Relaxed structures: LuH2

Biaxial strain was applied to LuH2 in the (111) plane. Positive strain is tensile. The atoms and the rest of the lattice relaxed, so that the only stress is the imposed one.

LuH2 (Fm-3m), -1% biaxial strain in the (111) plane, relaxed in PBEsol (VASP):
{"group": "R-3m", "cell": {"a": 3.474, "c": 8.634}, "sites": [["H", "6c", 0, 0, 0.2486], ["Lu", "3a", 0, 0, 0]]}

LuH2 (Fm-3m), -1% biaxial strain in the (111) plane, relaxed in r2SCAN (VASP):
{"group": "R-3m", "cell": {"a": 3.502, "c": 8.7}, "sites": [["H", "6c", 0, 0, 0.2488], ["Lu", "3a", 0, 0, 0]]}

LuH2 (Fm-3m), -1% biaxial strain in the (111) plane, relaxed in PBE (CP2K):
{"group": "R-3m", "cell": {"a": 3.509, "c": 8.719}, "sites": [["H", "6c", 0, 0, 0.2487], ["Lu", "3a", 0, 0, 0]]}

LuH2 (Fm-3m), -0.5% biaxial strain in the (111) plane, relaxed in PBEsol (VASP):
{"group": "R-3m", "cell": {"a": 3.492, "c": 8.615}, "sites": [["H", "6c", 0, 0, 0.2493], ["Lu", "3a", 0, 0, 0]]}

LuH2 (Fm-3m), -0.5% biaxial strain in the (111) plane, relaxed in r2SCAN (VASP):
{"group": "R-3m", "cell": {"a": 3.52, "c": 8.682}, "sites": [["H", "6c", 0, 0, 0.2494], ["Lu", "3a", 0, 0, 0]]}

LuH2 (Fm-3m), -0.5% biaxial strain in the (111) plane, relaxed in PBE (CP2K):
{"group": "R-3m", "cell": {"a": 3.527, "c": 8.701}, "sites": [["H", "6c", 0, 0, 0.2494], ["Lu", "3a", 0, 0, 0]]}

LuH2 (Fm-3m), +0.5% biaxial strain in the (111) plane, relaxed in PBEsol (VASP):
{"group": "R-3m", "cell": {"a": 3.527, "c": 8.578}, "sites": [["H", "6c", 0, 0, 0.2507], ["Lu", "3a", 0, 0, 0]]}

LuH2 (Fm-3m), +0.5% biaxial strain in the (111) plane, relaxed in r2SCAN (VASP):
{"group": "R-3m", "cell": {"a": 3.556, "c": 8.65}, "sites": [["H", "6c", 0, 0, 0.2505], ["Lu", "3a", 0, 0, 0]]}

LuH2 (Fm-3m), +0.5% biaxial strain in the (111) plane, relaxed in PBE (CP2K):
{"group": "R-3m", "cell": {"a": 3.562, "c": 8.664}, "sites": [["H", "6c", 0, 0, 0.2506], ["Lu", "3a", 0, 0, 0]]}

LuH2 (Fm-3m), +1% biaxial strain in the (111) plane, relaxed in PBEsol (VASP):
{"group": "R-3m", "cell": {"a": 3.544, "c": 8.56}, "sites": [["H", "6c", 0, 0, 0.2513], ["Lu", "3a", 0, 0, 0]]}

LuH2 (Fm-3m), +1% biaxial strain in the (111) plane, relaxed in r2SCAN (VASP):
{"group": "R-3m", "cell": {"a": 3.573, "c": 8.633}, "sites": [["H", "6c", 0, 0, 0.2511], ["Lu", "3a", 0, 0, 0]]}

LuH2 (Fm-3m), +1% biaxial strain in the (111) plane, relaxed in PBE (CP2K):
{"group": "R-3m", "cell": {"a": 3.58, "c": 8.647}, "sites": [["H", "6c", 0, 0, 0.2512], ["Lu", "3a", 0, 0, 0]]}

LuH2 (Fm-3m), +1% biaxial strain in the (111) plane, other dimensions held, relaxed in PBEsol (VASP):
{"group": "R-3m", "cell": {"a": 3.544, "c": 8.596}, "sites": [["H", "6c", 0, 0, 0.2509], ["Lu", "3a", 0, 0, 0]]}

LuH2 (Fm-3m), +1% biaxial strain in the (111) plane, other dimensions held, relaxed in r2SCAN (VASP):
{"group": "R-3m", "cell": {"a": 3.573, "c": 8.666}, "sites": [["H", "6c", 0, 0, 0.2508], ["Lu", "3a", 0, 0, 0]]}

LuH2 (Fm-3m), +1% biaxial strain in the (111) plane, other dimensions held, relaxed in PBE (CP2K):
{"group": "R-3m", "cell": {"a": 3.58, "c": 8.682}, "sites": [["H", "6c", 0, 0, 0.2508], ["Lu", "3a", 0, 0, 0]]}
